Relaxed structures: Si4CGe3

In Si4CGe3, one Si atom in 16 (next to 2 C) was replaced by Al, Sb or Bi. All runs used one cell of 32 atoms, in which the atoms and the lattice relaxed.

Al substituting for Si (next to 2 C) in Si4CGe3 (Amm2), 1 in 16, relaxed in PBE (GPAW):
{"group": "Imm2", "cell": {"a": 7.529, "b": 14.945, "c": 10.718}, "sites": [["Al", "2b", 0, 0.5, 0.4678], ["C", "4d", 0, 0.1266, 0.3747], ["C", "4d", 0, 0.3667, 0.3665], ["Ge", "4c", 0.2459, 0.5, 0.6306], ["Ge", "4c", 0.2489, 0.5, 0.1287], ["Ge", "4d", 0, 0.1242, 0.8718], ["Ge", "4d", 0, 0.3744, 0.8714], ["Ge", "8e", 0.2457, 0.2517, 0.6242], ["Si", "2a", 0, 0, 0.0052], ["Si", "2a", 0, 0, 0.4792], ["Si", "2b", 0, 0.5, 0.0007], ["Si", "4d", 0, 0.2495, 0.0021], ["Si", "4d", 0, 0.2509, 0.4722], ["Si", "8e", 0.2157, 0.1246, 0.2657], ["Si", "8e", 0.2177, 0.372, 0.2628]]}

Sb substituting for Si (next to 2 C) in Si4CGe3 (Amm2), 1 in 16, relaxed in PBE (GPAW):
{"group": "Imm2", "cell": {"a": 7.51, "b": 15.373, "c": 10.657}, "sites": [["C", "4d", 0, 0.1224, 0.3779], ["C", "4d", 0, 0.3415, 0.3567], ["Ge", "4c", 0.2395, 0, 0.1369], ["Ge", "4c", 0.2449, 0.5, 0.1372], ["Ge", "4d", 0, 0.1268, 0.8717], ["Ge", "4d", 0, 0.3755, 0.8753], ["Ge", "8e", 0.2422, 0.2528, 0.6225], ["Sb", "2b", 0, 0.5, 0.4634], ["Si", "2a", 0, 0, 0.4834], ["Si", "2a", 0, 0, 0.9967], ["Si", "2b", 0, 0.5, 0.0027], ["Si", "4d", 0, 0.2424, 0.4674], ["Si", "4d", 0, 0.2502, 0.0015], ["Si", "8e", 0.2151, 0.3664, 0.2616], ["Si", "8e", 0.2157, 0.1256, 0.2671]]}

Bi substituting for Si (next to 2 C) in Si4CGe3 (Amm2), 1 in 16, relaxed in PBE (GPAW):
{"group": "Imm2", "cell": {"a": 7.518, "b": 15.366, "c": 10.709}, "sites": [["Bi", "2b", 0, 0.5, 0.4624], ["C", "4d", 0, 0.1234, 0.3792], ["C", "4d", 0, 0.3402, 0.3528], ["Ge", "4c", 0.2356, 0, 0.1411], ["Ge", "4c", 0.2449, 0.5, 0.1369], ["Ge", "4d", 0, 0.1267, 0.8716], ["Ge", "4d", 0, 0.3753, 0.8758], ["Ge", "8e", 0.2415, 0.2537, 0.6216], ["Si", "2a", 0, 0, 0.4841], ["Si", "2a", 0, 0, 0.9979], ["Si", "2b", 0, 0.5, 0.0027], ["Si", "4d", 0, 0.2433, 0.4666], ["Si", "4d", 0, 0.2498, 0.0018], ["Si", "8e", 0.2147, 0.1261, 0.2686], ["Si", "8e", 0.2158, 0.3656, 0.2601]]}
